Relaxed structures: In2CTe

Films of In2CTe with (11-20) faces were cut to different thicknesses. Each has the bulk's composition, and bare surfaces. Indices refer to the conventional cell of the ordered crystal (R3m). The in-plane lattice was held at the bulk's, and all atoms relaxed.

In2CTe (R3m), relaxed in PBEsol (GPAW):
{"group": "R3m", "cell": {"a": 3.938, "c": 21.615}, "sites": [["C", "3a", 0, 0, 0.9975], ["In", "3a", 0, 0, 0.0979], ["In", "3a", 0, 0, 0.6486], ["Te", "3a", 0, 0, 0.506]]}

The (11-20) surface of In2CTe (R3m), 3.9 Å film, relaxed in PBEsol (GPAW):
8
Lattice="7.5573 -0.0009 0 -2.0507 6.5042 0 0 0 14.9735" pbc="T T F"
Te 3.517 0.081 6.161
C 6.396 3.385 6.512
In 4.494 2.581 6.996
In -0.992 5.333 7.321
In 0.033 2.081 7.653
In 3.468 5.833 7.977
C 7.422 0.133 8.461
Te 2.492 3.333 8.813

The (11-20) surface of In2CTe (R3m), 5.9 Å film, relaxed in PBEsol (GPAW):
12
Lattice="7.5573 -0.0009 0 -2.0507 6.5042 0 0 0 16.947" pbc="T T F"
Te 1.62 6.418 6.112
In 4.647 2.497 6.506
C -0.976 3.348 6.457
In -1.195 5.429 6.941
C 7.374 0.173 8.474
In -0.32 2.441 8.474
Te 2.581 3.207 8.474
In 3.202 5.948 8.474
In -1.195 5.429 10.006
In 4.647 2.497 10.441
C -0.976 3.348 10.49
Te 1.62 6.418 10.835

The (11-20) surface of In2CTe (R3m), 7.9 Å film, relaxed in PBEsol (GPAW):
16
Lattice="7.5573 -0.0009 0 -2.0507 6.5042 0 0 0 18.9205" pbc="T T F"
Te 1.651 6.419 6.031
In 4.7 2.465 6.503
C -0.942 3.347 6.569
In -1.122 5.407 7.123
In 3.287 5.931 8.316
Te 2.593 3.206 8.369
C 7.419 0.132 8.53
In -0.365 2.36 8.488
C 6.394 3.384 10.391
In -1.39 5.612 10.432
In 4.313 2.679 10.605
Te 1.568 6.458 10.552
In -0.097 2.155 11.797
C 0.084 0.095 12.352
In 3.675 5.717 12.418
Te 2.676 3.166 12.89
